Crystal record: LaHfCu2 (P4/mmm)

LaHfCu2 was derived from LaHfRh2 (P4/mmm) by replacing Rh by Cu.

The geometry is from r2SCAN (our DFT code, 500 eV cutoff) under symmetry constraints. Values from the hybrid HSE06 (our DFT code) follow a separate relaxation.

Computing times, on virtual CPUs of a shared AMD EPYC server
Method | k-points | One run
r2SCAN (our DFT code) | 11×11×5 | 35 s on 1 CPU
r2SCAN+SOC (VASP) | 11×11×5 | not given
HSE06 (our DFT code) | 9×9×4 | 39 s on 4 CPUs
HISS (our DFT code) | 9×9×4 | 38 s on 4 CPUs
One run is the wall time to compute the 4-atom cell from scratch, at fixed geometry with those k-points, plus any analysis of its bands, orbitals and charges, which differs between methods.

A machine-learned potential finds that this structure, once disturbed, distorts and gains at least 15 meV per atom. The plasma energy is the unscreened one, from the bands' slopes on the Fermi surface, which was sampled on a fine grid of its own, and not on the k-mesh. It is not the plasmon's energy, which is shifted by transitions between bands. Among metals that have been measured, Drude fits to optical data mostly come within 10% of such values for simple and noble metals. They are up to about 40% lower for transition metals and their compounds, and lower still for strongly correlated ones. The mean over directions is a root mean square. Spin-orbit coupling can matter with Hf: in tests on metals with 5d elements, it lowered the plasma energy by 5% typically and 17% at most. The product ρλ of resistivity and mean free path follows from the Fermi surface alone, which was sampled on a fine grid of its own, and not on the k-mesh. It assumes one mean free path λ for all electrons, and gives neither ρ nor λ by itself. The smaller it is, the less resistivity a thin film's or wire's surfaces add. As a guide to real films it is rough: among metals that have been measured, fits to resistivity against thickness match it for some, and are larger for most, at times tenfold. The mean over directions is a harmonic one. Spin-orbit coupling can matter with Hf: in tests on W and Pt, it raised ρλ by 10 to 25%. HSE06 tends to make a metal's bands too wide and its moments too large, so a GGA is often nearer to measurement.

{"space_group": "P4/mmm (No. 123)", "abc_angstrom": [3.341, 3.341, 7.179], "angles": [90, 90, 90], "sites": [["Cu", "2h", 0.5, 0.5, 0.3112], ["La", "1a", 0, 0, 0], ["Hf", "1b", 0, 0, 0.5]]}

At 0 K, r2SCAN finds no imaginary vibration at the zone centre, though the machine-learned potential PET-OMat-S finds it unstable, with imaginary vibration in a supercell of 64 atoms (down to 38i cm⁻¹).

Formation energy (eV/atom): r2SCAN gives −0.094, HSE06 gives −0.051
Volume per atom (Å³): r2SCAN gives 20.04, HSE06 gives 20.50
Drude plasma energy (mean over directions), in eV: r2SCAN gives 5.04
Resistivity times mean free path, ρλ (mean over directions), in 10⁻¹⁶ Ω m²: r2SCAN gives 10.1

It has no band gap in r2SCAN, and the states at the Fermi level are mainly La d and Hf d. It has none in HSE06 or HISS either.